Relaxed structures: KCuO2

In KCuO2, every Cu atom was replaced by Ag or Au. Each began in the structure of KCuO2, and the atoms and the lattice relaxed within its symmetry.

KAgO2 (Cmcm), relaxed in PBEsol (VASP):
{"group": "Cmcm", "cell": {"a": 4.245, "b": 11.988, "c": 5.893}, "sites": [["Ag", "4c", 0, 0.0032, 0.25], ["K", "4c", 0, 0.2933, 0.25], ["O", "8f", 0, 0.1118, 0.5064]]}

KAuO2 (Cmcm), held on the lattice of KCuO2, relaxed in PBEsol (VASP):
{"group": "Cmcm", "cell": {"a": 4.461, "b": 11.472, "c": 5.416}, "sites": [["Au", "4c", 0, 0.003, 0.25], ["K", "4c", 0, 0.3078, 0.25], ["O", "8f", 0, 0.1252, 0.506]]}
